Relaxed structures: KMgCuS2

In KMgCuS2, every S atom was replaced by O, Se or Te. Each began in the structure of KMgCuS2, and the atoms and the lattice relaxed within its symmetry.

KMgCuSe2 (P2/c), held on the lattice of KMgCuS2, relaxed in PBEsol (VASP):
{"group": "P2/c", "cell": {"a": 7.082, "b": 5.281, "c": 6.413, "beta": 106.76}, "sites": [["Cu", "2b", 0.5, 0.5, 0], ["K", "2e", 0, 0.2799, 0.25], ["Mg", "2f", 0.5, 0.0054, 0.25], ["Se", "4g", 0.2557, 0.2179, 0.9157]]}
